Relaxed structures: TaWN2

Films of TaWN2 with (11-20) faces were cut to different thicknesses. Each has the bulk's composition, and bare surfaces. The in-plane lattice was held at the bulk's, and all atoms relaxed.

TaWN2 (P3m1), relaxed in PBE (Quantum ESPRESSO):
{"group": "P3m1", "cell": {"a": 3.061, "c": 6.198}, "sites": [["N", "1a", 0, 0, 0.5282], ["N", "1c", "2/3", "1/3", 0.0278], ["Ta", "1a", 0, 0, 0.8492], ["W", "1c", "2/3", "1/3", 0.3449]]}

The (11-20) surface of TaWN2 (P3m1), 4.6 Å film, relaxed in PBE (Quantum ESPRESSO):
12
Lattice="6.1985 0 0 0 5.3017 0 0 0 16.0605" pbc="T T F"
N 5.924 0.807 6.331
N 3.012 4.351 6.393
Ta 1.028 4.604 6.637
W 4.037 0.73 6.807
Ta 0.817 1.573 8.03
N 2.83 2.023 8.03
N 6.142 3.542 8.03
W 4.048 3.687 8.03
W 4.037 0.73 9.253
Ta 1.028 4.604 9.424
N 5.924 0.807 9.73
N 3.012 4.351 9.667

The (11-20) surface of TaWN2 (P3m1), 6.1 Å film, relaxed in PBE (Quantum ESPRESSO):
16
Lattice="6.1985 0 0 0 5.3017 0 0 0 17.5907" pbc="T T F"
N 5.972 0.806 6.292
N 3.042 4.561 6.47
Ta 1.045 4.627 6.583
W 4.147 0.787 6.952
N 6.129 3.369 7.631
N 2.721 1.981 8.015
Ta 0.767 1.569 8.13
W 4.071 3.506 8.088
W 4.071 0.855 9.503
Ta 0.767 4.22 9.46
N 2.721 4.632 9.576
N 6.129 0.719 9.96
W 4.147 3.438 10.639
Ta 1.045 1.976 11.008
N 3.042 1.91 11.12
N 5.972 3.456 11.299

The (11-20) surface of TaWN2 (P3m1), 7.7 Å film, relaxed in PBE (Quantum ESPRESSO):
20
Lattice="6.1985 0 0 0 5.3017 0 0 0 19.121" pbc="T T F"
N 5.843 0.894 6.205
Ta 0.975 4.724 6.457
N 2.959 4.414 6.551
W 4.057 0.704 6.881
N 0.054 3.564 7.721
Ta 0.762 1.639 8.003
N 2.849 1.913 8.095
W 4.14 3.544 8.104
N 6.11 0.693 9.56
W 4.068 0.928 9.56
Ta 0.934 4.223 9.56
N 2.946 4.382 9.56
N 2.849 1.913 11.026
W 4.14 3.544 11.017
Ta 0.762 1.639 11.118
N 0.054 3.564 11.4
W 4.057 0.704 12.24
N 2.959 4.414 12.57
Ta 0.975 4.724 12.664
N 5.843 0.894 12.916

The (11-20) surface of TaWN2 (P3m1), 9.2 Å film, relaxed in PBE (Quantum ESPRESSO):
24
Lattice="6.1985 0 0 0 5.3017 0 0 0 20.6512" pbc="T T F"
N 5.781 0.881 6.197
N 2.933 4.375 6.536
Ta 0.946 4.733 6.457
W 4.004 0.712 6.905
N 6.165 3.55 7.698
Ta 0.768 1.655 7.946
W 4.089 3.552 8.077
N 2.829 1.878 8.176
Ta 0.98 4.31 9.426
N 0.013 0.845 9.616
W 4.163 0.902 9.577
N 2.971 4.417 9.59
N 0.013 3.495 11.035
N 2.971 1.767 11.061
W 4.163 3.553 11.074
Ta 0.98 1.659 11.225
N 2.829 4.529 12.475
W 4.089 0.901 12.575
Ta 0.768 4.306 12.705
N 6.165 0.899 12.953
W 4.004 3.363 13.747
N 2.933 1.724 14.115
Ta 0.946 2.083 14.194
N 5.781 3.531 14.454
